Crystal record: Sr2V2O7 (Cmcm)

Sr2V2O7 was modelled from Sr2Ta2O7 (Cmcm) by replacing Ta by V.

r2SCAN: meta-GGA DFT (VASP), gave the structure
HSE06: hybrid DFT (VASP), at the r2SCAN geometry
PBEsol: plane-wave DFT (GPAW), relaxed for itself
MACE-MPA-0+D3(BJ): machine-learned potential, relaxed for itself

Computing times, on virtual CPUs of a shared Intel Xeon server
Method | k-points | One run
r2SCAN (VASP) | 5×4×5 | not given
PBEsol (GPAW) | 5×4×5 | 14 min on 8 CPUs
SCAN (VASP) | 5×4×5 | not given
HSE06 (VASP) | 3×2×3 | not given
MACE-MPA-0+D3(BJ) | n/a | 1 s on 1 CPU
One run is the wall time to compute the 22-atom cell from scratch, at fixed geometry with those k-points, plus any analysis of its bands, orbitals and charges, which differs between methods.

A machine-learned potential finds that this structure, once disturbed, distorts and gains at least 44 meV per atom.

Orthorhombic, Cmcm (No. 63), with a = 3.788 Å, b = 25.139 Å, c = 5.511 Å
O 4a (0, 0, 0), 4c (0, 0.5523, 1/4), 4c (0, 0.3444, 1/4), 8f (0, 0.1049, 0.010), 8f (0, 0.2115, 0.514)
Sr 4c (0, 0.6835, 1/4), 4c (0, 0.4476, 1/4)
V 4c (0, 0.1697, 3/4), 4c (0, 0.0587, 1/4)

V has 6 O at 1.67 to 2.17 Å.

Method | Band gap (eV) | Formation energy (eV/atom) | Volume per atom (Å³) | Harmonic-mean electron mass (m_e)
r2SCAN | 1.49 | −2.938 | 11.93 | 1.099
HSE06 | 2.44 | n/a | n/a | n/a
PBEsol | 1.19 | −2.688 | 11.78 | 0.968
MACE-MPA-0+D3(BJ) | n/a | n/a | 12.21 | n/a

In r2SCAN the gap is direct; the valence edge is mainly O p; the conduction edge is mainly V d.

A sample of this composition has been made, with a cell that fits P-1 (Sharma et al., 2018).

At 0 K, MACE-MPA-0+D3(BJ) finds it unstable, with imaginary vibration at the zone centre (down to 262i cm⁻¹).